Tetragonal Ta2NbIn from first principles

Ta2NbIn was modelled from Zr2NbIn (P4/mmm) by replacing Zr by Ta.

Structure relaxed by PBEsol in our DFT code. Relaxed separately: the machine-learned potential MACE-MPA-0.

Computing times, on virtual CPUs of a shared Intel Xeon server
Method | k-points | One run
PBEsol (our DFT code) | 10×10×6 | 47 s on 1 CPU
r2SCAN (our DFT code) | 10×10×6 | 58 s on 1 CPU
OFR2 (VASP) | 10×10×6 | not given
HSE06 (our DFT code) | 8×8×5 | 76 s on 2 CPUs
HSE12 (our DFT code) | 8×8×5 | 77 s on 2 CPUs
MACE-MPA-0 | n/a | under 1 s on 1 CPU
PBEsol+DMFT (w2dynamics) | 14×14×8 | not given
One run is the wall time to compute the 4-atom cell from scratch, at fixed geometry with those k-points, plus any analysis of its bands, orbitals and charges, which differs between methods. DMFT's k-points and times are for primitive cells, which can have fewer atoms, and one run covers its bands and all the iterations of its loop.

The plasma energy is the unscreened one, from the bands' slopes on the Fermi surface, which was sampled on a fine grid of its own, and not on the k-mesh. It is not the plasmon's energy, which is shifted by transitions between bands. Among metals that have been measured, Drude fits to optical data mostly come within 10% of such values for simple and noble metals. They are up to about 40% lower for transition metals and their compounds, and lower still for strongly correlated ones. The mean over directions is a root mean square. Spin-orbit coupling can matter with Ta: in tests on metals with 5d elements, it lowered the plasma energy by 5% typically and 17% at most. The resistivity is only the part that phonons cause in a perfect, ordered crystal, by the Boltzmann equation with harmonic phonons and no thermal expansion. In tests, half of 74 compounds measured 1.1 to 2 times r2SCAN's value, or 1.2 to 2.1 times PBEsol's, in part from their defects. A quarter measured more, carbides often several times as much, and a few about a third less than was computed. Spin-orbit coupling is left out, and can matter with Ta: in tests with Ta, W, Re, Ir and Pt, leaving it out put the resistivity 4 to 36% low. The mean over directions is the inverse of the mean conductivity, and is near a polycrystal's value.

data_Ta2NbIn
_symmetry_space_group_name_H-M 'P4/mmm'
_symmetry_Int_Tables_number 123
_cell_length_a 3.412
_cell_length_b 3.412
_cell_length_c 6.317
_cell_angle_alpha 90
_cell_angle_beta 90
_cell_angle_gamma 90
loop_
_atom_site_label
_atom_site_fract_x
_atom_site_fract_y
_atom_site_fract_z
Ta1 0 0 0.2284
Nb1 0.5 0.5 0
In1 0.5 0.5 0.5

Property | Method and value
Formation energy (eV/atom) | PBEsol gives 0.016, MACE-MPA-0 gives 0.057
Volume per atom (Å³) | PBEsol gives 18.38, MACE-MPA-0 gives 18.92
Resistivity from phonons at 300 K (mean over directions), in μΩ cm | PBEsol gives 27.4
Drude plasma energy (mean over directions), in eV | PBEsol gives 3.86

It has no band gap in PBEsol. It has none in HSE06 or HSE12 either. Dynamical mean-field theory (PBEsol+DMFT in w2dynamics; U = 3 eV and J = 0.48 eV on Nb d) describes the paramagnet at 600 K. Such results depend on U and J. The paramagnet is a Fermi liquid. It has a mass enhancement of 1.0 and no large unscreened d moment.

At 0 K, PBEsol finds no imaginary vibration in a supercell of 128 atoms.